Relaxed structures: CdZnS2

In CdZnS2, one Cd atom in 8 (site 2 of 2) was replaced by In or Hg. All runs used one cell of 32 atoms, in which the atoms and the lattice relaxed.

CdZnS2 (P3m1), relaxed in LDA (CP2K):
{"group": "P3m1", "cell": {"a": 3.903, "c": 12.989}, "sites": [["Cd", "1b", "1/3", "2/3", 0.0061], ["Cd", "1c", "2/3", "1/3", 0.7364], ["S", "1a", 0, 0, 0.0839], ["S", "1b", "1/3", "2/3", 0.3136], ["S", "1b", "1/3", "2/3", 0.8148], ["S", "1c", "2/3", "1/3", 0.5439], ["Zn", "1a", 0, 0, 0.2606], ["Zn", "1b", "1/3", "2/3", 0.4907]]}

In substituting for Cd (site 2 of 2) in CdZnS2 (P3m1), 1 in 8, relaxed in PBE (VASP):
{"group": "P3m1", "cell": {"a": 8.023, "c": 13.374}, "sites": [["Cd", "1c", "2/3", "1/3", 0.2639], ["Cd", "3d", 0.0032, 0.5016, 0.9965], ["Cd", "3d", 0.1671, 0.3343, 0.2641], ["In", "1a", 0, 0, 0.9923], ["S", "1a", 0, 0, 0.185], ["S", "1a", 0, 0, 0.686], ["S", "1b", "1/3", "2/3", 0.9169], ["S", "1c", "2/3", "1/3", 0.4554], ["S", "3d", 0.0003, 0.5002, 0.6862], ["S", "3d", 0.1667, 0.3334, 0.4556], ["S", "3d", 0.3347, 0.1674, 0.9164], ["S", "3d", 0.5001, 0.0003, 0.1861], ["Zn", "1a", 0, 0, 0.508], ["Zn", "1b", "1/3", "2/3", 0.7396], ["Zn", "3d", 0.0003, 0.5002, 0.5087], ["Zn", "3d", 0.334, 0.167, 0.7374]]}

In substituting for Cd (site 2 of 2) in CdZnS2 (P3m1), 1 in 8, relaxed in LDA (CP2K):
{"group": "P3m1", "cell": {"a": 7.802, "c": 13.112}, "sites": [["Cd", "1c", "2/3", "1/3", 0.2653], ["Cd", "3d", 0.0032, 0.5016, 0.997], ["Cd", "3d", 0.1667, 0.3335, 0.2658], ["In", "1a", 0, 0, 0.9917], ["S", "1a", 0, 0, 0.1851], ["S", "1a", 0, 0, 0.6858], ["S", "1b", "1/3", "2/3", 0.9147], ["S", "1c", "2/3", "1/3", 0.4565], ["S", "3d", 0.0001, 0.5001, 0.186], ["S", "3d", 0.0005, 0.5002, 0.6856], ["S", "3d", 0.1668, 0.3335, 0.457], ["S", "3d", 0.3369, 0.1685, 0.9139], ["Zn", "1a", 0, 0, 0.5089], ["Zn", "1b", "1/3", "2/3", 0.7384], ["Zn", "3d", 0.0003, 0.5002, 0.5093], ["Zn", "3d", 0.3345, 0.1672, 0.7366]]}

Hg substituting for Cd (site 2 of 2) in CdZnS2 (P3m1), 1 in 8, relaxed in PBE (VASP):
{"group": "P3m1", "cell": {"a": 8.02, "c": 13.272}, "sites": [["Cd", "1c", "2/3", "1/3", 0.262], ["Cd", "3d", 0.0004, 0.5002, 0.9931], ["Cd", "3d", 0.1678, 0.3356, 0.2623], ["Hg", "1a", 0, 0, 0.9971], ["S", "1a", 0, 0, 0.1887], ["S", "1a", 0, 0, 0.6862], ["S", "1b", "1/3", "2/3", 0.9176], ["S", "1c", "2/3", "1/3", 0.4547], ["S", "3d", 0, 0.5, 0.6864], ["S", "3d", 0.1668, 0.3336, 0.4549], ["S", "3d", 0.3347, 0.1673, 0.9172], ["S", "3d", 0.5002, 0.0003, 0.185], ["Zn", "1a", 0, 0, 0.5086], ["Zn", "1b", "1/3", "2/3", 0.7404], ["Zn", "3d", 0.3329, 0.1664, 0.7402], ["Zn", "3d", 0.5, 0, 0.509]]}

Hg substituting for Cd (site 2 of 2) in CdZnS2 (P3m1), 1 in 8, relaxed in LDA (CP2K):
{"group": "P3m1", "cell": {"a": 7.806, "c": 12.994}, "sites": [["Cd", "1c", "2/3", "1/3", 0.2637], ["Cd", "3d", 0.0003, 0.5001, 0.9935], ["Cd", "3d", 0.1676, 0.3351, 0.2637], ["Hg", "1a", 0, 0, 0.997], ["S", "1a", 0, 0, 0.1874], ["S", "1a", 0, 0, 0.686], ["S", "1b", "1/3", "2/3", 0.9158], ["S", "1c", "2/3", "1/3", 0.456], ["S", "3d", 0.1668, 0.3335, 0.4561], ["S", "3d", 0.3337, 0.1668, 0.9157], ["S", "3d", 0.5, 0.0001, 0.6863], ["S", "3d", 0.5002, 0.0004, 0.1848], ["Zn", "1a", 0, 0, 0.5091], ["Zn", "1b", "1/3", "2/3", 0.7391], ["Zn", "3d", 0.3329, 0.1664, 0.7392], ["Zn", "3d", 0.5, 0, 0.5094]]}
